Crystal record: W3SnSe8 (P-6m2)

W3SnSe8 was built from W3MoSe8 (P3m1) by replacing Mo by Nb, then replacing Nb by Sn.

Method
The geometry is from r2SCAN+D3(BJ) (VASP, 450 eV cutoff) under symmetry constraints. Single-point runs followed with the hybrid HSE06+D3(BJ) (VASP). Values from rev-vdW-DF2 (VASP) follow a separate relaxation.

Computing times, on virtual CPUs of a shared AMD EPYC server
Method | k-points | One run
r2SCAN+D3(BJ) (VASP) | 10×10×1 | not given
r2SCAN+D3(BJ) (GPAW) | 10×10×1 | 1.7 min on 8 CPUs
rev-vdW-DF2 (VASP) | 10×10×1 | not given
r2SCAN (VASP) | 10×10×1 | not given
r2SCAN-L (VASP) | 10×10×1 | not given
HSE06+D3(BJ) (VASP) | 10×10×1 | not given
One run is the wall time to compute the 12-atom cell from scratch, at fixed geometry with those k-points, plus any analysis of its bands, orbitals and charges, which differs between methods. HSE06+D3(BJ) (VASP) takes its exact exchange from every second k-point along each axis.

HSE06+D3(BJ) tends to make a metal's bands too wide and its moments too large, so a GGA is often nearer to measurement. The density of states is a broadened average over interpolated bands, and can be 20% or more from the value at the Fermi level itself.

Structure
data_W3SnSe8
_symmetry_space_group_name_H-M 'P-6m2'
_symmetry_Int_Tables_number 187
_cell_length_a 3.387
_cell_length_b 3.387
_cell_length_c 26.271
_cell_angle_alpha 90
_cell_angle_beta 90
_cell_angle_gamma 120
loop_
_atom_site_label
_atom_site_fract_x
_atom_site_fract_y
_atom_site_fract_z
Se1 0.6667 0.3333 0.0622
Se2 0.6667 0.3333 0.43
Se3 0 0 0.1837
Se4 0 0 0.3082
Sn1 0 0 0.5
W1 0.6667 0.3333 0.2459
W2 0 0 0

Properties
Property | r2SCAN+D3(BJ) | HSE06+D3(BJ) | rev-vdW-DF2
Formation energy (eV/atom) | −0.411 | n/a | −0.366
Volume per atom (Å³) | 21.75 | n/a | 21.75
Density of states within 0.4 eV of E_F (states/eV per atom) | 0.17 | 0.12 | 0.22

It has no band gap in r2SCAN+D3(BJ), and the states at the Fermi level are mainly Se p. It has none in HSE06+D3(BJ) either. The tight-binding model GFN1-xTB disagrees on the volume per atom, giving 19.02 Å³.